Relaxed structures: In2Ga4PSb5

One point defect at a time was put into In2Ga4PSb5: Ga vacancy (site 4 of 4); P-on-Ga antisite (site 4 of 4); Sb-on-In antisite (next to 1 P and 3 Sb). The perfect cell has 24 atoms. Its lattice was held, and the atoms relaxed.

A neutral Ga vacancy (site 4 of 4) in In2Ga4PSb5 (Pm), 24-atom cell, relaxed in PBE:
23
Lattice="0 8.8178 0 -7.6517 4.4089 -0.0067 0.0095 -4.4089 10.8333" pbc="T T T"
Sb -5.17 4.418 0.811
Sb -5.17 8.809 0.811
Sb -1.139 2.204 0.924
Sb -1.238 6.613 0.924
Ga -1.189 2.204 3.697
In -5.219 4.578 3.679
Ga -1.297 6.613 3.672
In -5.219 8.648 3.679
Sb -2.525 0.004 4.569
Sb -6.452 2.204 4.634
Sb -2.525 4.404 4.569
Sb -6.593 6.613 5.26
Ga -2.611 -0.094 7.299
Ga -6.231 2.204 7.344
Ga -2.611 4.503 7.299
P -3.784 2.204 7.884
P -3.769 6.613 7.938
Sb -7.592 4.526 7.996
Sb -7.592 8.701 7.996
In -3.801 2.204 10.474
In -3.736 6.613 10.516
Ga 0.002 0.046 10.709
Ga 0.002 4.363 10.709

A neutral P-on-Ga antisite (site 4 of 4) in In2Ga4PSb5 (Pm), 24-atom cell, relaxed in PBE:
24
Lattice="0 8.8178 0 -7.6517 4.4089 -0.0067 0.0095 -4.4089 10.8333" pbc="T T T"
Sb -5.163 4.416 0.775
Sb -5.163 8.811 0.775
Sb -1.197 2.204 0.94
Sb -1.234 6.613 0.945
In -5.086 4.403 3.609
In -5.086 8.823 3.609
Ga -1.268 2.204 3.69
Ga -1.273 6.613 3.661
Sb -2.465 -0.003 4.595
Sb -2.465 4.412 4.595
Sb -6.457 2.204 4.652
Sb -6.435 6.613 4.755
Ga -2.697 0.001 7.279
Ga -6.232 2.204 7.337
Ga -2.697 4.408 7.279
P -6.161 6.613 7.397
P -3.819 2.204 7.935
P -3.797 6.613 7.926
Sb -0.05 -0.013 8.14
Sb -0.05 4.422 8.14
In -3.792 2.204 10.531
In -3.78 6.613 10.55
Ga -0.013 0.015 10.825
Ga -0.013 4.394 10.825

A neutral Sb-on-In antisite (next to 1 P and 3 Sb) in In2Ga4PSb5 (Pm), 24-atom cell, relaxed in PBE:
24
Lattice="0 8.8178 0 -7.6517 4.4089 -0.0067 0.0095 -4.4089 10.8333" pbc="T T T"
Sb -5.158 4.381 0.741
Sb -5.158 8.846 0.741
Sb -1.261 6.613 0.987
Sb -0.889 2.204 1.126
In -5.087 4.374 3.582
In -5.087 8.853 3.582
Ga -1.284 6.613 3.703
Ga -1.2 2.204 3.785
Sb -2.475 0.008 4.599
Sb -2.475 4.401 4.599
Sb -6.468 2.204 4.673
Sb -6.377 6.613 4.675
Ga -2.759 0.003 7.28
Ga -2.759 4.406 7.28
Ga -6.281 2.204 7.372
Ga -6.318 6.613 7.358
P -3.912 6.613 7.845
P -3.862 2.204 7.924
Sb -0.086 -0.01 8.147
Sb -0.086 4.419 8.147
Sb -3.568 -2.204 10.497
In -3.782 2.204 10.505
Ga -0.029 0.059 10.808
Ga -0.029 4.35 10.808
